Cubic AuGa7 from first principles

AuGa7 was built from AgGa7 (Fm-3m) by replacing Ag by Au.

How was it computed?
Structure relaxed by PBEsol in our DFT code. Relaxed separately: the hybrid HSE06 (our DFT code), the machine-learned potential PET-OMat-S and r2SCAN (our DFT code).

Computing times, on virtual CPUs of a shared AMD EPYC server
Method | k-points | One run
PBEsol (our DFT code) | 8×8×8 | 22 s on 1 CPU
r2SCAN (our DFT code) | 8×8×8 | 20 s on 1 CPU
HSE06 (our DFT code) | 7×7×7 | 28 s on 8 CPUs
HSE12 (our DFT code) | 7×7×7 | 45 s on 8 CPUs
PET-OMat-S | n/a | 1 s on 1 CPU
One run is the wall time to compute the 8-atom cell from scratch, at fixed geometry with those k-points, plus any analysis of its bands, orbitals and charges, which differs between methods.

A machine-learned potential finds that this structure, once disturbed, distorts and gains at least 43 meV per atom. PBEsol: This metal's shear constants change too much with the k-mesh or smearing to give. HSE06 tends to make a metal's bands too wide and its moments too large, so a GGA is often nearer to measurement. The density of states is a broadened average over interpolated bands, and can be 20% or more from the value at the Fermi level itself.

What does the calculation predict?
Method | Formation energy (eV/atom) | Volume per atom (Å³) | Bulk modulus (GPa) | Density of states at E_F (states/eV per atom)
PBEsol | −0.013 | 17.39 | n/a | 0.33
HSE06 | 0.018 | 18.06 | 61 | 0.28
PET-OMat-S | −0.004 | 18.76 | n/a | n/a
r2SCAN | 0.100 | 17.57 | n/a | 0.31

It has no band gap in PBEsol, and the states at the Fermi level are mainly Ga p and Ga s. It has none in HSE06 or HSE12 either. mBEEF in the program VASP has no result, as its relaxation didn't settle in 14 steps.

What is known of its stability?
At 0 K, PET-OMat-S finds it unstable, with imaginary vibration at the zone centre (down to 34i cm⁻¹).

Where are the atoms?
data_AuGa7
_symmetry_space_group_name_H-M 'Fm-3m'
_symmetry_Int_Tables_number 225
_cell_length_a 8.226
_cell_length_b 8.226
_cell_length_c 8.226
_cell_angle_alpha 90
_cell_angle_beta 90
_cell_angle_gamma 90
loop_
_atom_site_label
_atom_site_fract_x
_atom_site_fract_y
_atom_site_fract_z
Ga1 0 0 0.5
Ga2 0 0.25 0.25
Au1 0 0 0